Relaxed structures: BaFe2P2O8

The amount of Sn in BaFe2P2O8 was varied, by putting it in place of one P atom in cells of 52 and 26 atoms. In each cell the atoms and the lattice relaxed.

BaFe2P2O8 (R-3), spin-polarized, relaxed in r2SCAN+rVV10:
{"group": "R-3", "cell": {"a": 4.837, "c": 23.14}, "sites": [["Ba", "3a", 0, 0, 0], ["Fe", "6c", 0, 0, 0.1695], ["O", "6c", 0, 0, 0.3582], ["O", "18f", 0.011, 0.7026, 0.554], ["P", "6c", 0, 0, 0.4236]]}

Sn substituting for P in BaFe2P2O8 (R-3), 12.5% Sn, spin-polarized, relaxed in r2SCAN:
{"group": "R3", "cell": {"a": 9.783, "c": 23.768}, "sites": [["Ba", "3a", 0, 0, 0.4949], ["Ba", "9b", 0.1634, 0.3339, 0.8366], ["Fe", "3a", 0, 0, 0.3286], ["Fe", "3a", 0, 0, 0.6701], ["Fe", "9b", 0.0018, 0.5035, 0.3304], ["Fe", "9b", 0.17, 0.8225, 0.0023], ["O", "3a", 0, 0, 0.1557], ["O", "3a", 0, 0, 0.8624], ["O", "9b", 0.0052, 0.3532, 0.9467], ["O", "9b", 0.0093, 0.8546, 0.948], ["O", "9b", 0.0126, 0.6777, 0.3865], ["O", "9b", 0.0156, 0.8282, 0.2784], ["O", "9b", 0.0266, 0.1789, 0.3859], ["O", "9b", 0.1474, 0.4752, 0.7156], ["O", "9b", 0.1667, 0.8309, 0.4715], ["O", "9b", 0.1704, 0.6834, 0.2819], ["O", "9b", 0.1714, 0.4827, 0.3848], ["O", "9b", 0.1721, 0.827, 0.1945], ["P", "3a", 0, 0, 0.9262], ["P", "9b", 0.1638, 0.8295, 0.4079], ["P", "9b", 0.1687, 0.3374, 0.258], ["Sn", "3a", 0, 0, 0.0754]]}

Sn substituting for P in BaFe2P2O8 (R-3), 12.5% Sn, spin-polarized, relaxed in PBEsol:
{"group": "R3", "cell": {"a": 9.722, "c": 23.735}, "sites": [["Ba", "3a", 0, 0, 0.4943], ["Ba", "9b", 0.1648, 0.3333, 0.8378], ["Fe", "3a", 0, 0, 0.3295], ["Fe", "3a", 0, 0, 0.6693], ["Fe", "9b", 0.0033, 0.5081, 0.3309], ["Fe", "9b", 0.1627, 0.8225, 0.0017], ["O", "3a", 0, 0, 0.1572], ["O", "3a", 0, 0, 0.8603], ["O", "9b", 0.0047, 0.3491, 0.9464], ["O", "9b", 0.0059, 0.8507, 0.9459], ["O", "9b", 0.0146, 0.8287, 0.2795], ["O", "9b", 0.0146, 0.6768, 0.3876], ["O", "9b", 0.0226, 0.1774, 0.3856], ["O", "9b", 0.1469, 0.4769, 0.7143], ["O", "9b", 0.1645, 0.3342, 0.4723], ["O", "9b", 0.1694, 0.4853, 0.3851], ["O", "9b", 0.1704, 0.828, 0.1942], ["O", "9b", 0.1721, 0.6841, 0.2819], ["P", "3a", 0, 0, 0.9245], ["P", "9b", 0.1663, 0.3365, 0.2582], ["P", "9b", 0.1669, 0.8326, 0.4081], ["Sn", "3a", 0, 0, 0.0766]]}

Sn substituting for P in BaFe2P2O8 (R-3), 12.5% Sn, spin-polarized, relaxed in r2SCAN+rVV10:
{"group": "R3", "cell": {"a": 9.764, "c": 23.31}, "sites": [["Ba", "3a", 0, 0, 0.496], ["Ba", "9b", 0.0002, 0.4965, 0.5024], ["Fe", "3a", 0, 0, 0.3281], ["Fe", "3a", 0, 0, 0.6699], ["Fe", "9b", 0.0029, 0.5033, 0.3301], ["Fe", "9b", 0.1705, 0.8226, 0.0027], ["O", "3a", 0, 0, 0.1584], ["O", "3a", 0, 0, 0.8606], ["O", "9b", 0.0054, 0.3532, 0.9459], ["O", "9b", 0.0094, 0.8544, 0.9479], ["O", "9b", 0.0125, 0.6768, 0.3875], ["O", "9b", 0.0151, 0.8275, 0.2776], ["O", "9b", 0.0269, 0.1786, 0.3867], ["O", "9b", 0.1467, 0.4742, 0.7169], ["O", "9b", 0.1669, 0.8309, 0.474], ["O", "9b", 0.1709, 0.6832, 0.2804], ["O", "9b", 0.1713, 0.4829, 0.3855], ["O", "9b", 0.1718, 0.828, 0.1918], ["P", "3a", 0, 0, 0.9255], ["P", "9b", 0.1636, 0.8293, 0.4092], ["P", "9b", 0.1684, 0.8315, 0.2564], ["Sn", "3a", 0, 0, 0.0766]]}

Sn substituting for P in BaFe2P2O8 (R-3), 25% Sn, spin-polarized, relaxed in r2SCAN:
26
Lattice="4.9239 0 0 -2.4619 4.2642 0 2.4619 -1.4214 16.2199" pbc="T T T"
O 0 2.843 0.545
P 0 2.843 2.058
O 1.693 -0.168 2.577
O 4.223 1.55 2.577
O 1.47 2.882 2.577
Fe 2.462 1.421 3.8
Fe 4.924 0 3.887
O 3.339 0.137 5.002
O 0.911 1.304 5.002
O 3.136 2.823 5.002
Sn 0 2.843 5.805
O 0 2.843 7.718
Ba 2.462 1.421 8.462
O 4.924 0 9.059
P 4.924 0 10.571
O 1.472 0.051 11.088
O 4.144 1.249 11.088
O 1.77 2.964 11.088
Fe 0 2.843 12.244
Fe 2.462 1.421 12.387
O 3.452 -0.051 13.545
O 0.692 1.3 13.545
O 3.242 3.015 13.545
P 4.924 0 14.061
O 4.924 0 15.574
Ba 0 2.843 16.165

Sn substituting for P in BaFe2P2O8 (R-3), 25% Sn, spin-polarized, relaxed in PBEsol:
26
Lattice="4.8936 0 0 -2.4468 4.238 0 2.4468 -1.4127 16.1969" pbc="T T T"
O 0 2.825 0.51
P 0 2.825 2.034
O 1.673 -0.151 2.547
O 4.188 1.524 2.547
O 1.48 2.865 2.547
Fe 2.447 1.413 3.787
Fe 4.894 0 3.869
O 3.326 0.148 4.997
O 0.912 1.284 4.997
O 3.102 2.806 4.997
Sn 0 2.825 5.81
O 0 2.825 7.732
Ba 2.447 1.413 8.46
O 4.894 0 9.039
P 4.894 0 10.559
O 1.481 0.048 11.076
O 4.111 1.258 11.076
O 1.748 2.931 11.076
Fe 0 2.825 12.243
Fe 2.447 1.413 12.371
O 3.414 -0.047 13.531
O 0.699 1.305 13.531
O 3.227 2.98 13.531
P 4.894 0 14.05
O 4.894 0 15.57
Ba 0 2.825 16.173

Sn substituting for P in BaFe2P2O8 (R-3), 25% Sn, spin-polarized, relaxed in r2SCAN+rVV10:
26
Lattice="4.915 0 0 -2.4575 4.2565 0 2.4575 -1.4188 15.8909" pbc="T T T"
O 0 2.838 0.482
P 0 2.838 1.993
O 1.687 -0.167 2.515
O 4.216 1.544 2.515
O 1.47 2.879 2.515
Fe 2.458 1.419 3.725
Fe 4.915 0 3.824
O 3.335 0.145 4.938
O 0.915 1.296 4.938
O 3.122 2.816 4.938
Sn 0 2.838 5.725
O 0 2.838 7.633
Ba 2.458 1.419 8.258
O 4.915 0 8.806
P 4.915 0 10.315
O 1.471 0.055 10.836
O 4.132 1.247 10.836
O 1.769 2.955 10.836
Fe 0 2.838 11.975
Fe 2.458 1.419 12.132
O 3.443 -0.054 13.283
O 0.689 1.302 13.283
O 3.24 3.009 13.283
P 4.915 0 13.799
O 4.915 0 15.311
Ba 0 2.838 15.831
